Relaxed structures: AlB7N8

Hydrostatic pressure was applied to AlB7N8. The atoms and the lattice relaxed at each pressure.

AlB7N8 (Fmm2), at 0.5 GPa, relaxed in r2SCAN+D3(BJ) (VASP):
{"group": "Fmm2", "cell": {"a": 5.17, "b": 12.753, "c": 8.954}, "sites": [["Al", "4a", 0, 0, 0.5831], ["B", "4a", 0, 0, 0.0856], ["B", "8b", 0.25, 0.25, 0.4998], ["B", "8c", 0, 0.2499, 0.7507], ["B", "8d", 0.2462, 0, 0.3319], ["N", "4a", 0, 0, 0.3988], ["N", "4a", 0, 0, 0.9165], ["N", "8b", 0.25, 0.25, 0.3336], ["N", "8c", 0, 0.2474, 0.5835], ["N", "8d", 0.2236, 0, 0.1752]]}

AlB7N8 (Fmm2), at 0.5 GPa, relaxed in PBE+D3(BJ) (VASP):
{"group": "Fmm2", "cell": {"a": 5.185, "b": 12.762, "c": 8.98}, "sites": [["Al", "4a", 0, 0, 0.583], ["B", "4a", 0, 0, 0.0852], ["B", "8b", 0.25, 0.25, 0.4999], ["B", "8c", 0, 0.2499, 0.7508], ["B", "8d", 0.2466, 0, 0.3319], ["N", "4a", 0, 0, 0.3983], ["N", "4a", 0, 0, 0.9163], ["N", "8b", 0.25, 0.25, 0.3337], ["N", "8c", 0, 0.2475, 0.5837], ["N", "8d", 0.223, 0, 0.1753]]}

AlB7N8 (Fmm2), at 1 GPa, relaxed in r2SCAN+D3(BJ) (VASP):
{"group": "Fmm2", "cell": {"a": 5.167, "b": 12.61, "c": 8.95}, "sites": [["Al", "4a", 0, 0, 0.5831], ["B", "4a", 0, 0, 0.0857], ["B", "8b", 0.25, 0.25, 0.4997], ["B", "8c", 0, 0.2499, 0.7506], ["B", "8d", 0.2462, 0, 0.3319], ["N", "4a", 0, 0, 0.3989], ["N", "4a", 0, 0, 0.9165], ["N", "8b", 0.25, 0.25, 0.3336], ["N", "8c", 0, 0.2472, 0.5835], ["N", "8d", 0.2236, 0, 0.1753]]}

AlB7N8 (Fmm2), at 1 GPa, relaxed in PBE+D3(BJ) (VASP):
{"group": "Fmm2", "cell": {"a": 5.182, "b": 12.596, "c": 8.976}, "sites": [["Al", "4a", 0, 0, 0.5831], ["B", "4a", 0, 0, 0.0853], ["B", "8b", 0.25, 0.25, 0.4998], ["B", "8c", 0, 0.2499, 0.7507], ["B", "8d", 0.2466, 0, 0.332], ["N", "4a", 0, 0, 0.3984], ["N", "4a", 0, 0, 0.9164], ["N", "8b", 0.25, 0.25, 0.3336], ["N", "8c", 0, 0.2473, 0.5835], ["N", "8d", 0.223, 0, 0.1754]]}

AlB7N8 (Fmm2), at 2 GPa, relaxed in r2SCAN+D3(BJ) (VASP):
{"group": "Fmm2", "cell": {"a": 5.163, "b": 12.37, "c": 8.942}, "sites": [["Al", "4a", 0, 0, 0.5831], ["B", "4a", 0, 0, 0.0856], ["B", "8b", 0.25, 0.25, 0.4997], ["B", "8c", 0, 0.2499, 0.7507], ["B", "8d", 0.2462, 0, 0.3319], ["N", "4a", 0, 0, 0.3988], ["N", "4a", 0, 0, 0.9165], ["N", "8b", 0.25, 0.25, 0.3336], ["N", "8c", 0, 0.2469, 0.5835], ["N", "8d", 0.2236, 0, 0.1752]]}

AlB7N8 (Fmm2), at 2 GPa, relaxed in PBE+D3(BJ) (VASP):
{"group": "Fmm2", "cell": {"a": 5.177, "b": 12.341, "c": 8.967}, "sites": [["Al", "4a", 0, 0, 0.583], ["B", "4a", 0, 0, 0.0853], ["B", "8b", 0.25, 0.25, 0.4998], ["B", "8c", 0, 0.2498, 0.7508], ["B", "8d", 0.2466, 0, 0.332], ["N", "4a", 0, 0, 0.3984], ["N", "4a", 0, 0, 0.9164], ["N", "8b", 0.25, 0.25, 0.3337], ["N", "8c", 0, 0.2469, 0.5836], ["N", "8d", 0.223, 0, 0.1754]]}
